Relaxed structures: SrBeTiPb2

Biaxial strain was applied to SrBeTiPb2 in the (001) plane. Positive strain is tensile. Indices refer to the conventional cell of the ordered crystal (P4/nmm). The atoms and the rest of the lattice relaxed, so that the only stress is the imposed one.

SrBeTiPb2 (P4/nmm), -1.5% biaxial strain in the (001) plane, spin-polarized, relaxed in PBE (VASP) (doubtful):
{"group": "P4/nmm", "origin": 2, "cell": {"a": 4.551, "c": 11.876}, "sites": [["Be", "2c", 0.25, 0.25, 0.8706], ["Pb", "2a", 0.25, 0.75, 0], ["Pb", "2c", 0.25, 0.25, 0.6564], ["Sr", "2c", 0.25, 0.25, 0.2388], ["Ti", "2b", 0.25, 0.75, 0.5]]}

SrBeTiPb2 (P4/nmm), -0.75% biaxial strain in the (001) plane, spin-polarized, relaxed in PBE (VASP) (doubtful):
{"group": "P4/nmm", "origin": 2, "cell": {"a": 4.586, "c": 11.807}, "sites": [["Be", "2c", 0.25, 0.25, 0.8717], ["Pb", "2a", 0.25, 0.75, 0], ["Pb", "2c", 0.25, 0.25, 0.656], ["Sr", "2c", 0.25, 0.25, 0.2386], ["Ti", "2b", 0.25, 0.75, 0.5]]}

SrBeTiPb2 (P4/nmm), +0.75% biaxial strain in the (001) plane, spin-polarized, relaxed in PBE (VASP) (doubtful):
{"group": "P4/nmm", "origin": 2, "cell": {"a": 4.655, "c": 11.65}, "sites": [["Be", "2c", 0.25, 0.25, 0.8744], ["Pb", "2a", 0.25, 0.75, 0], ["Pb", "2c", 0.25, 0.25, 0.6549], ["Sr", "2c", 0.25, 0.25, 0.2378], ["Ti", "2b", 0.25, 0.75, 0.5]]}

SrBeTiPb2 (P4/nmm), +1.5% biaxial strain in the (001) plane, spin-polarized, relaxed in PBE (VASP) (doubtful):
{"group": "P4/nmm", "origin": 2, "cell": {"a": 4.69, "c": 11.571}, "sites": [["Be", "2c", 0.25, 0.25, 0.8757], ["Pb", "2a", 0.25, 0.75, 0], ["Pb", "2c", 0.25, 0.25, 0.6543], ["Sr", "2c", 0.25, 0.25, 0.2375], ["Ti", "2b", 0.25, 0.75, 0.5]]}

SrBeTiPb2 (P4/nmm), +1.5% biaxial strain in the (001) plane, other dimensions held, spin-polarized, relaxed in PBE (VASP) (doubtful):
{"group": "P4/nmm", "origin": 2, "cell": {"a": 4.69, "c": 11.606}, "sites": [["Be", "2c", 0.25, 0.25, 0.8754], ["Pb", "2a", 0.25, 0.75, 0], ["Pb", "2c", 0.25, 0.25, 0.6543], ["Sr", "2c", 0.25, 0.25, 0.2376], ["Ti", "2b", 0.25, 0.75, 0.5]]}
